Relaxed structures: SrAgVTe3

One point defect at a time was put into SrAgVTe3: V vacancy; V-on-Ag antisite; V-on-Te antisite (next to 1 Ag and 2 V). The perfect cell has 24 atoms. Its lattice was held, and the atoms relaxed.

SrAgVTe3 (P21/m), spin-polarized, relaxed in r2SCAN:
{"group": "P2_1/m", "cell": {"a": 8.315, "b": 4.268, "c": 9.854, "beta": 105.56}, "sites": [["Ag", "2e", 0.0806, 0.25, 0.0887], ["Sr", "2e", 0.212, 0.25, 0.7563], ["Te", "2e", 0.1075, 0.25, 0.3727], ["Te", "2e", 0.282, 0.75, 0.0413], ["Te", "2e", 0.4455, 0.75, 0.6343], ["V", "2e", 0.3217, 0.75, 0.3351]]}

A neutral V vacancy in SrAgVTe3 (P21/m), 24-atom cell, spin-polarized, relaxed in r2SCAN:
23
Lattice="0 -8.5358 0 8.3147 -4.2679 0.0685 -2.7213 4.2679 9.4707" pbc="T T T"
Te 2.147 -7.44 0.462
Te 2.147 -3.23 0.462
Ag 0.379 -1.067 0.731
Ag 0.303 -5.335 0.784
Sr 5.934 -7.488 2.385
Sr 5.934 -3.181 2.385
V 1.815 -7.448 3.323
V 1.815 -3.222 3.323
Te 3.585 -5.335 3.375
Te -0.057 -1.067 3.503
Te 3.636 -1.067 3.468
Te -0.085 -5.335 3.574
Te 5.853 -7.658 5.977
Te 2.012 -7.603 6.038
Te 2.012 -3.067 6.038
Te 5.853 -3.012 5.977
V 3.867 -1.067 6.278
Sr -0.47 -1.067 7.166
Sr -0.078 -5.335 7.307
Ag 5.034 -7.416 8.601
Ag 5.034 -3.254 8.601
Te 3.342 -1.067 9.116
Te 3.238 -5.335 9.233

A neutral V vacancy in SrAgVTe3 (P21/m), 24-atom cell, spin-polarized, relaxed in PBEsol:
23
Lattice="0 -8.3784 0 7.8991 -4.1892 0.003 -2.6597 4.1892 9.444" pbc="T T T"
Te 2.141 -7.325 0.481
Te 2.141 -3.148 0.481
Ag 0.331 -1.047 0.815
Ag 0.335 -5.236 0.921
Sr 5.551 -7.351 2.177
Sr 5.551 -3.122 2.177
V 1.674 -7.247 3.209
V 1.674 -3.226 3.209
Te 3.452 -5.236 3.459
Te -0.153 -1.047 3.504
Te 3.374 -1.047 3.548
Te -0.173 -5.236 3.639
Te 5.508 -7.495 5.858
Te 1.834 -7.435 5.924
Te 1.834 -3.038 5.924
Te 5.508 -2.978 5.858
V 3.664 -1.047 6.317
Sr -0.442 -1.047 7.229
Sr -0.143 -5.236 7.341
Ag 4.786 -7.313 8.481
Ag 4.786 -3.16 8.481
Te 3.004 -1.047 8.94
Te 3.009 -5.236 9.09

A neutral V-on-Ag antisite in SrAgVTe3 (P21/m), 24-atom cell, spin-polarized, relaxed in r2SCAN:
24
Lattice="0 -8.5358 0 8.3147 -4.2679 0.0685 -2.7213 4.2679 9.4707" pbc="T T T"
Te 2.198 -7.374 0.403
Te 2.198 -3.296 0.403
V 0.534 -5.335 0.94
Ag 0.509 -1.067 0.894
Sr 5.811 -7.436 2.369
Sr 5.811 -3.234 2.369
V 1.737 -7.456 3.244
V 1.737 -3.214 3.244
Te -0.177 -5.335 3.471
Te 3.59 -5.335 3.486
Te -0.2 -1.067 3.528
Te 3.556 -1.067 3.493
Te 5.726 -7.501 5.976
Te 5.726 -3.168 5.976
Te 1.972 -7.439 6.075
Te 1.972 -3.231 6.075
V 3.858 -5.335 6.279
V 3.823 -1.067 6.327
Sr -0.303 -1.067 7.021
Sr -0.319 -5.335 7.154
Ag 5.203 -7.601 8.691
Ag 5.203 -3.068 8.691
Te 3.284 -1.067 9.137
Te 3.673 -5.335 9.224

A neutral V-on-Ag antisite in SrAgVTe3 (P21/m), 24-atom cell, spin-polarized, relaxed in PBEsol:
24
Lattice="0 -8.3784 0 7.8991 -4.1892 0.003 -2.6597 4.1892 9.444" pbc="T T T"
Te 2.147 -7.257 0.458
Te 2.147 -3.216 0.458
Ag 0.412 -1.047 0.924
V 0.463 -5.236 0.954
Sr 5.492 -7.301 2.194
Sr 5.492 -3.172 2.194
V 1.602 -7.324 3.182
V 1.602 -3.149 3.182
Te -0.227 -5.236 3.48
Te 3.388 -5.236 3.514
Te 3.381 -1.047 3.508
Te -0.239 -1.047 3.562
Te 5.451 -7.356 5.846
Te 5.451 -3.117 5.846
Te 1.831 -7.307 5.957
Te 1.831 -3.166 5.957
V 3.644 -5.236 6.276
V 3.598 -1.047 6.304
Sr -0.316 -1.047 7.165
Sr -0.312 -5.236 7.263
Ag 4.879 -7.424 8.522
Ag 4.879 -3.049 8.522
Te 2.986 -1.047 9.025
Te 3.293 -5.236 9.068

A neutral V-on-Te antisite (next to 1 Ag and 2 V) in SrAgVTe3 (P21/m), 24-atom cell, spin-polarized, relaxed in r2SCAN:
24
Lattice="0 -8.5358 0 8.3147 -4.2679 0.0685 -2.7213 4.2679 9.4707" pbc="T T T"
Te 1.813 -7.226 0.421
Te 1.813 -3.444 0.421
Ag 0.307 -1.067 0.675
Ag 0.297 -5.335 2.139
Sr 6.018 -7.404 2.155
Sr 6.018 -3.266 2.155
V 1.869 -7.523 3.161
V 1.869 -3.147 3.161
Te 3.661 -1.067 3.176
Te 3.69 -5.335 3.291
Te -0.086 -1.067 3.444
V -0.304 -5.335 4.874
Te 5.922 -7.719 5.734
Te 5.922 -2.951 5.734
Te 1.795 -7.237 5.894
Te 1.795 -3.433 5.894
V 3.769 -1.067 5.978
V 3.928 -5.335 6.075
Sr -0.351 -1.067 7.054
Sr 0.535 -5.335 8.292
Ag 5.056 -7.664 8.381
Ag 5.056 -3.006 8.381
Te 3.075 -1.067 8.872
Te 3.655 -5.335 9.105

A neutral V-on-Te antisite (next to 1 Ag and 2 V) in SrAgVTe3 (P21/m), 24-atom cell, spin-polarized, relaxed in PBEsol:
24
Lattice="0 -8.3784 0 7.8991 -4.1892 0.003 -2.6597 4.1892 9.444" pbc="T T T"
Te 1.96 -7.119 0.455
Te 1.96 -3.354 0.455
Ag 0.367 -1.047 0.841
Ag 0.133 -5.236 1.842
Sr 5.513 -7.325 2.019
Sr 5.513 -3.148 2.019
V 1.582 -7.347 3.117
V 1.582 -3.126 3.117
Te 3.389 -5.236 3.376
Te 3.356 -1.047 3.387
Te -0.268 -1.047 3.5
V -0.14 -5.236 4.606
Te 5.642 -7.592 5.678
Te 5.642 -2.881 5.678
Te 1.761 -7.135 5.839
Te 1.761 -3.338 5.839
V 3.804 -5.236 6.088
V 3.614 -1.047 6.123
Sr -0.3 -1.047 7.154
Sr 0.009 -5.236 7.833
Ag 4.88 -7.455 8.328
Ag 4.88 -3.018 8.328
Te 2.944 -1.047 8.828
Te 3.288 -5.236 8.915
